Crystal record: CaAsO2Cl (P21/m)

CaAsO2Cl was built from CaBiO2Cl (P21/m) by replacing Bi by As.

r2SCAN: meta-GGA DFT (our DFT code), gave the structure
HSE06: hybrid DFT (our DFT code), at the r2SCAN geometry
PBEsol: plane-wave DFT (our DFT code), relaxed for itself
SevenNet-0: machine-learned potential, relaxed for itself

Computing times, on virtual CPUs of a shared AMD EPYC server
Method | k-points | One run
r2SCAN (our DFT code) | 4×6×4 | 43 s on 1 CPU
PBEsol (our DFT code) | 4×6×4 | 25 s on 1 CPU
HSE06 (our DFT code) | 2×4×2 | 38 s on 1 CPU
HSE06+BSE (VASP) | 5×7×4 | not given
SevenNet-0 | n/a | under 1 s on 1 CPU
One run is the wall time to compute the 10-atom cell from scratch, at fixed geometry with those k-points, plus any analysis of its bands, orbitals and charges, which differs between methods. The time of a method with +BSE in its name includes its semilocal bands and screening, but not the run whose gap it borrows.

A machine-learned potential finds that this structure, once disturbed, distorts and gains at least 14 meV per atom.

data_CaAsO2Cl
_symmetry_space_group_name_H-M 'P21/m'
_symmetry_Int_Tables_number 11
_cell_length_a 6.488
_cell_length_b 4.017
_cell_length_c 7.104
_cell_angle_alpha 90
_cell_angle_beta 104.72
_cell_angle_gamma 90
loop_
_atom_site_label
_atom_site_fract_x
_atom_site_fract_y
_atom_site_fract_z
O1 0.0468 0.25 0.9277
O2 0.0152 0.25 0.3311
Cl1 0.4297 0.25 0.6828
Ca1 0.1946 0.75 0.4309
As1 0.8612 0.25 0.0879

Ca has 3 Cl at 2.76 to 2.86 and 4 O at 2.34 to 2.63 Å; As has 4 O at 1.76 to 2.11 Å.

Property | r2SCAN | HSE06 | PBEsol | SevenNet-0
Band gap (eV) | 3.97 | 4.79 | 3.52 | n/a
Formation energy (eV/atom) | −2.179 | n/a | −2.060 | −2.049
Volume per atom (Å³) | 17.91 | n/a | 17.50 | 18.60
Harmonic-mean electron mass (m_e) | 0.784 | n/a | 0.760 | n/a
Harmonic-mean hole mass (m_e) | 1.37 | n/a | 1.29 | n/a
Mean electronic permittivity | 3.50 | n/a | 3.84 | n/a

In r2SCAN the gap is indirect; the valence edge is mainly O p and As p; the conduction edge is mainly As p. Excitons were added by the Bethe-Salpeter equation (HSE06+BSE, in VASP), on PBEsol bands moved rigidly to the gap of HSE06. In tests, such excitons' binding energies lay up to 35% above those of published calculations. The ions are held still. In a polar crystal their screening weakens the real binding, at times severalfold if it is well under 1 eV. The equation's k-mesh and limited bands can put its refractive index 5% off, or 10% near the absorption edge. HSE06's gap is often 1 to 3 eV too narrow in a wide-gap crystal, and about 1 eV in a thin film, which puts the excitons too low by as much, and an index up to 15% too high. In HSE06+BSE, the lowest direct exciton's binding energy is 1.05 eV, the lowest bright exciton's energy is 4.51 eV and the mean refractive index at 589 nm is 2.08. The binding energy counts from the smallest direct gap, and that exciton is dark or weak.

At 0 K, r2SCAN finds it unstable, with imaginary vibration at the zone centre (down to 244i cm⁻¹).